Pd4NiCoSn2 (Pmmm)

Pd4NiCoSn2 was built from Pd4NiCuSn2 (Pmmm; itself made from Pd2CuSn by substitution) by replacing Cu by Co.

Our DFT code relaxed the cell in r2SCAN, with our DFT code's soft PAW datasets, plane waves to 500 eV, Gaussian smearing of 0.1 eV. A copy was also relaxed with the hybrid HSE06 (our DFT code) and PBEsol (our DFT code).

Computing times, on virtual CPUs of a shared AMD EPYC server
Method | k-points | One run
r2SCAN (our DFT code) | 10×10×5 | 2.9 min on 4 CPUs
PBEsol (our DFT code) | 10×10×5 | 2.6 min on 1 CPU
r2SCAN (our DFT code, second run) | 10×10×5 | 3.3 min on 2 CPUs
MS1 (VASP) | 10×10×5 | not given
HSE06 (our DFT code) | 8×8×4 | 1.9 min on 12 CPUs
HISS (our DFT code) | 8×8×4 | 2.1 min on 12 CPUs
One run is the wall time to compute the 8-atom cell from scratch, at fixed geometry with those k-points, plus any analysis of its bands, orbitals and charges, which differs between methods.

r2SCAN tends to overstate a metal's moments. HSE06 tends to make a metal's bands too wide and its moments too large, so a GGA is often nearer to measurement. The density of states is a broadened average over interpolated bands, and can be 20% or more from the value at the Fermi level itself. Bulk Pd4NiCoSn2 was computed with parallel spins. At its relaxed geometry under PBEsol, the lower of two antiparallel starts ends within 15 meV per magnetic atom, so the true order is left open. That test may not hold for r2SCAN, which finds much larger moments.

data_Pd4NiCoSn2
_symmetry_space_group_name_H-M 'Pmmm'
_symmetry_Int_Tables_number 47
_cell_length_a 3.923
_cell_length_b 3.924
_cell_length_c 7.843
_cell_angle_alpha 90
_cell_angle_beta 90
_cell_angle_gamma 90
loop_
_atom_site_label
_atom_site_fract_x
_atom_site_fract_y
_atom_site_fract_z
Ni1 0.5 0 0.5
Co1 0 0.5 0.5
Pd1 0.5 0.5 0.2668
Pd2 0.5 0 0
Pd3 0 0.5 0
Sn1 0 0 0.2574

Property | Method and value
Formation energy (eV/atom) | r2SCAN gives −0.293, HSE06 gives −0.493, PBEsol gives −0.333
Spin moment per atom (μB) | r2SCAN gives 0.20, HSE06 gives 0.23, PBEsol gives 0.15
Volume per atom (Å³) | r2SCAN gives 15.09, HSE06 gives 15.21, PBEsol gives 14.66
Density of states at E_F (states/eV per atom) | r2SCAN gives 0.32, HSE06 gives 0.26, PBEsol gives 0.78

It has no band gap in r2SCAN. It has none in HSE06 or HISS either.

At 0 K, PBEsol finds no imaginary vibration at the zone centre.